Computed properties of BeCdSi2Bi4 (I-4)

BeCdSi2Bi4 was derived from BeCdSn2As4 (I-4) by replacing As by Bi, then replacing Sn by Si.

Method
Our DFT code relaxed the cell in r2SCAN, with our DFT code's soft PAW datasets, plane waves to 500 eV, Gaussian smearing of 0.1 eV. A copy was also relaxed with PBEsol (our DFT code), the machine-learned potential PET-OMat-S and SG4 (VASP).

Computing times, on virtual CPUs of a shared AMD EPYC server
Method | k-points | One run
r2SCAN (our DFT code) | 8×8×8 | 3.2 min on 1 CPU
PBEsol (our DFT code) | 8×8×8 | 1.9 min on 1 CPU
SG4 (VASP) | 8×8×8 | not given
r2SCAN+SOC (our DFT code) | 8×8×8 | 2.8 min on 4 CPUs
HSE06 (our DFT code) | 7×7×7 | 87 s on 12 CPUs
PET-OMat-S | n/a | under 1 s on 1 CPU
One run is the wall time to compute the 8-atom cell from scratch, at fixed geometry with those k-points, plus any analysis of its bands, orbitals and charges, which differs between methods.

SG4 is a GGA for solids, built on the semiclassical atom's expansion to fourth order. The density of states is a broadened average over interpolated bands, and can be 20% or more from the value at the Fermi level itself.

Properties
Property | r2SCAN | PBEsol | PET-OMat-S | SG4
Formation energy (eV/atom) | 0.275 | 0.314 | 0.322 | 0.349
Volume per atom (Å³) | 30.39 | 29.81 | 31.48 | 29.62
Bulk modulus (GPa) | n/a | 46 | 41 | n/a
Density of states at E_F (states/eV per atom) | 0.03 | 0.05 | n/a | 0.06
Shear modulus (GPa) | n/a | 21 | 19 | n/a
Debye temperature from elasticity (K) | n/a | 187 | 180 | n/a
Highest phonon at Γ (cm⁻¹) | 403 | 408 | 395 | n/a

It has no band gap in r2SCAN. It has none in HSE06 either.

Stability
At 0 K, r2SCAN finds no imaginary vibration at the zone centre. In r2SCAN it is unstable against its elements.

Structure
The crystal is tetragonal (I-4). Its primitive cell in POSCAR format:
BeCdSi2Bi4
1.0
-3.1299 3.1299 6.2035
3.1299 -3.1299 6.2035
3.1299 3.1299 -6.2035
Be Bi Cd Si
1 4 1 2
Direct
0 0 0
0.6539 0.133 0.0204
0.867 0.8874 0.5209
0.1126 0.6335 0.9796
0.3665 0.3461 0.4791
0.25 0.75 0.5
0.5 0.5 0
0.75 0.25 0.5